Monoclinic Li2HgSnSSe3 from first principles

Li2HgSnSSe3 was built from Ag2HgSnSSe3 (Cm) by replacing Ag by Li.

We optimised the atoms and lattice with plane-wave PBEsol in GPAW, keeping the symmetry. We then ran the hybrid HSE06 (VASP) on the result. For comparison we relaxed it with the machine-learned potential PET-OMAD-S.

Computing times, on virtual CPUs of a shared Intel Xeon server
Method | k-points | One run
PBEsol (GPAW) | 5×5×5 | 2.9 min on 2 CPUs
r2SCAN (VASP) | 5×5×5 | not given
LMBJ (VASP) | 5×5×5 | not given
PBEsol0 (VASP) | 3×3×3 | not given
HSE06 (VASP) | 3×3×3 | not given
PET-OMAD-S | n/a | under 1 s on 1 CPU
One run is the wall time to compute the 8-atom cell from scratch, at fixed geometry with those k-points, plus any analysis of its bands, orbitals and charges, which differs between methods. Semilocal runs correct the energies, forces and stresses of HSE06 (VASP) for a coarse k-mesh, and a single run's time leaves them out.

Spin-orbit coupling is left out of the properties listed below, though the crystal holds Hg. The formation energy's elemental references include the S8 molecule. The HSE06 k-mesh is coarse, which can put its gap about 0.1 eV off.

data_Li2HgSnSSe3
_symmetry_space_group_name_H-M 'Cm'
_symmetry_Int_Tables_number 8
_cell_length_a 8.232
_cell_length_b 8.327
_cell_length_c 7.127
_cell_angle_alpha 90
_cell_angle_beta 125.12
_cell_angle_gamma 90
loop_
_atom_site_label
_atom_site_fract_x
_atom_site_fract_y
_atom_site_fract_z
S1 0.8917 0 0.7636
Se1 0.3791 0 0.7868
Se2 0.3746 0.2582 0.2483
Li1 0.0009 0.2358 0.9997
Sn1 0.0012 0 0.5129
Hg1 0.5082 0 0.5189

Li has 1 S at 2.40 and 3 Se at 2.52 to 2.53 Å; Sn has 1 S at 2.42 and 3 Se at 2.54 to 2.55 Å; Hg has 1 S at 2.58 and 3 Se at 2.67 Å.

At 0 K, PET-OMAD-S finds no imaginary vibration in a supercell of 64 atoms.

Property | PBEsol | HSE06 | PET-OMAD-S
Band gap (eV) | 0.91 | 1.88 | n/a
Formation energy (eV/atom) | −0.693 | n/a | −0.689
Volume per atom (Å³) | 24.98 | n/a | 24.76
Bulk modulus (GPa) | n/a | n/a | 34
Harmonic-mean electron mass (m_e) | 0.145 | 0.183 | n/a
Harmonic-mean hole mass (m_e) | 0.37 | 0.46 | n/a

In PBEsol the gap is direct; the valence edge is mainly Se p. The hybrid PBEsol0 in the program VASP disagrees on the band gap, giving 2.41 eV.